Relaxed structures: Sn2GeSi

In Sn2GeSi, every Ge atom was replaced by C or Pb. Each began in the structure of Sn2GeSi, and the atoms and the lattice relaxed within its symmetry.

Sn2GeSi (P-4m2), relaxed in PW91 (VASP):
{"group": "P-4m2", "cell": {"a": 4.352, "c": 6.151}, "sites": [["Ge", "1d", 0, 0, 0.5], ["Si", "1b", 0.5, 0.5, 0], ["Sn", "2g", 0, 0.5, 0.7549]]}

Sn2GeSi (P-4m2), relaxed in TPSS (VASP):
{"group": "P-4m2", "cell": {"a": 4.33, "c": 6.118}, "sites": [["Ge", "1d", 0, 0, 0.5], ["Si", "1b", 0.5, 0.5, 0], ["Sn", "2g", 0, 0.5, 0.7545]]}

Sn2GeSi (P-4m2), relaxed in BLYP (SIESTA):
{"group": "P-4m2", "cell": {"a": 4.457, "c": 6.302}, "sites": [["Ge", "1d", 0, 0, 0.5], ["Si", "1b", 0.5, 0.5, 0], ["Sn", "2g", 0, 0.5, 0.7547]]}

Sn2CSi (P-4m2), relaxed in PBEsol (GPAW):
{"group": "P-4m2", "cell": {"a": 3.881, "c": 5.582}, "sites": [["C", "1d", 0, 0, 0.5], ["Si", "1b", 0.5, 0.5, 0], ["Sn", "2g", 0, 0.5, 0.711]]}

Sn2CSi (P-4m2), relaxed in PW91 (VASP):
{"group": "P-4m2", "cell": {"a": 3.944, "c": 5.662}, "sites": [["C", "1d", 0, 0, 0.5], ["Si", "1b", 0.5, 0.5, 0], ["Sn", "2g", 0, 0.5, 0.7123]]}

Sn2CSi (P-4m2), relaxed in TPSS (VASP):
{"group": "P-4m2", "cell": {"a": 3.931, "c": 5.63}, "sites": [["C", "1d", 0, 0, 0.5], ["Si", "1b", 0.5, 0.5, 0], ["Sn", "2g", 0, 0.5, 0.712]]}

Sn2CSi (P-4m2), relaxed in BLYP (SIESTA):
{"group": "P-4m2", "cell": {"a": 4.053, "c": 5.792}, "sites": [["C", "1d", 0, 0, 0.5], ["Si", "1b", 0.5, 0.5, 0], ["Sn", "2g", 0, 0.5, 0.716]]}

Sn2PbSi (P-4m2), relaxed in PW91 (VASP):
{"group": "P-4m2", "cell": {"a": 4.535, "c": 6.577}, "sites": [["Pb", "1d", 0, 0, 0.5], ["Si", "1b", 0.5, 0.5, 0], ["Sn", "2g", 0, 0.5, 0.7785]]}

Sn2PbSi (P-4m2), relaxed in TPSS (VASP):
{"group": "P-4m2", "cell": {"a": 4.508, "c": 6.531}, "sites": [["Pb", "1d", 0, 0, 0.5], ["Si", "1b", 0.5, 0.5, 0], ["Sn", "2g", 0, 0.5, 0.7778]]}

Sn2PbSi (P-4m2), relaxed in BLYP (SIESTA):
{"group": "P-4m2", "cell": {"a": 4.657, "c": 6.777}, "sites": [["Pb", "1d", 0, 0, 0.5], ["Si", "1b", 0.5, 0.5, 0], ["Sn", "2g", 0, 0.5, 0.7778]]}

Sn2PbSi (P-4m2), held on the lattice of Sn2GeSi, relaxed in PBEsol (GPAW):
{"group": "P-4m2", "cell": {"a": 4.282, "c": 6.039}, "sites": [["Pb", "1d", 0, 0, 0.5], ["Si", "1b", 0.5, 0.5, 0], ["Sn", "2g", 0, 0.5, 0.7792]]}

Sn2PbSi (P-4m2), held on the lattice of Sn2GeSi, relaxed in PW91 (VASP):
{"group": "P-4m2", "cell": {"a": 4.354, "c": 6.142}, "sites": [["Pb", "1d", 0, 0, 0.5], ["Si", "1b", 0.5, 0.5, 0], ["Sn", "2g", 0, 0.5, 0.7793]]}

Sn2PbSi (P-4m2), held on the lattice of Sn2GeSi, relaxed in TPSS (VASP):
{"group": "P-4m2", "cell": {"a": 4.332, "c": 6.11}, "sites": [["Pb", "1d", 0, 0, 0.5], ["Si", "1b", 0.5, 0.5, 0], ["Sn", "2g", 0, 0.5, 0.7789]]}

Sn2PbSi (P-4m2), held on the lattice of Sn2GeSi, relaxed in BLYP (SIESTA):
{"group": "P-4m2", "cell": {"a": 4.46, "c": 6.298}, "sites": [["Pb", "1d", 0, 0, 0.5], ["Si", "1b", 0.5, 0.5, 0], ["Sn", "2g", 0, 0.5, 0.7788]]}
